Relaxed structures: Ag3In

One point defect at a time was put into Ag3In: Ag vacancy (next to 12 Ag); Ag vacancy (next to 9 Ag and 3 In); Ag-on-In antisite. The perfect cell has 36 atoms. Its lattice was held, and the atoms relaxed.

A neutral Ag vacancy (next to 9 Ag and 3 In) in Ag3In (P-3m1), 36-atom cell, relaxed in r2SCAN (VASP):
{"group": "R3m", "cell": {"a": 9.082, "c": 28.54}, "sites": [["Ag", "3a", 0, 0, 0.0242], ["Ag", "3a", 0, 0, 0.3591], ["Ag", "9b", 0.1086, 0.5543, 0.1981], ["Ag", "9b", 0.1101, 0.2201, 0.1977], ["Ag", "9b", 0.1108, 0.2215, 0.8639], ["Ag", "9b", 0.2183, 0.1092, 0.6121], ["Ag", "9b", 0.2214, 0.4428, 0.6114], ["Ag", "9b", 0.2215, 0.1108, 0.2781], ["Ag", "18c", 0.001, 0.3343, 0.0246], ["In", "9b", 0.2196, 0.1098, 0.7746], ["In", "9b", 0.2218, 0.4436, 0.7768], ["In", "9b", 0.2221, 0.1111, 0.4464]]}

A neutral Ag vacancy (next to 9 Ag and 3 In) in Ag3In (P-3m1), 36-atom cell, relaxed in PBEsol (VASP):
{"group": "R3m", "cell": {"a": 8.972, "c": 28.142}, "sites": [["Ag", "3a", 0, 0, 0.6408], ["Ag", "3a", 0, 0, 0.9752], ["Ag", "9b", 0.1093, 0.2185, 0.3877], ["Ag", "9b", 0.1102, 0.5551, 0.7221], ["Ag", "9b", 0.111, 0.2219, 0.722], ["Ag", "9b", 0.2213, 0.4426, 0.1356], ["Ag", "9b", 0.2213, 0.1107, 0.8024], ["Ag", "9b", 0.2213, 0.1107, 0.1365], ["Ag", "18c", 0.0003, 0.3344, 0.3083], ["In", "9b", 0.1097, 0.2193, 0.2255], ["In", "9b", 0.1104, 0.5552, 0.556], ["In", "9b", 0.1111, 0.2221, 0.554]]}

A neutral Ag-on-In antisite in Ag3In (P-3m1), 36-atom cell, relaxed in r2SCAN (VASP):
{"group": "R-3m", "cell": {"a": 9.082, "c": 28.54}, "sites": [["Ag", "3a", 0, 0, 0], ["Ag", "3b", 0, 0, 0.5], ["Ag", "6c", 0, 0, 0.167], ["Ag", "18g", 0, 0.3339, 0.5], ["Ag", "18h", 0.1101, 0.2203, 0.914], ["Ag", "18h", 0.1103, 0.5551, 0.9142], ["Ag", "18h", 0.1107, 0.5554, 0.2471], ["In", "6c", 0, 0, 0.3332], ["In", "18f", 0, 0.3279, 0]]}

A neutral Ag-on-In antisite in Ag3In (P-3m1), 36-atom cell, relaxed in PBEsol (VASP):
{"group": "R-3m", "cell": {"a": 8.972, "c": 28.142}, "sites": [["Ag", "3a", 0, 0, 0], ["Ag", "3b", 0, 0, 0.5], ["Ag", "6c", 0, 0, 0.1671], ["Ag", "18g", 0, 0.3339, 0.5], ["Ag", "18h", 0.11, 0.2199, 0.9141], ["Ag", "18h", 0.1102, 0.5551, 0.9144], ["Ag", "18h", 0.1107, 0.5554, 0.2473], ["In", "6c", 0, 0, 0.3331], ["In", "18f", 0, 0.3276, 0]]}
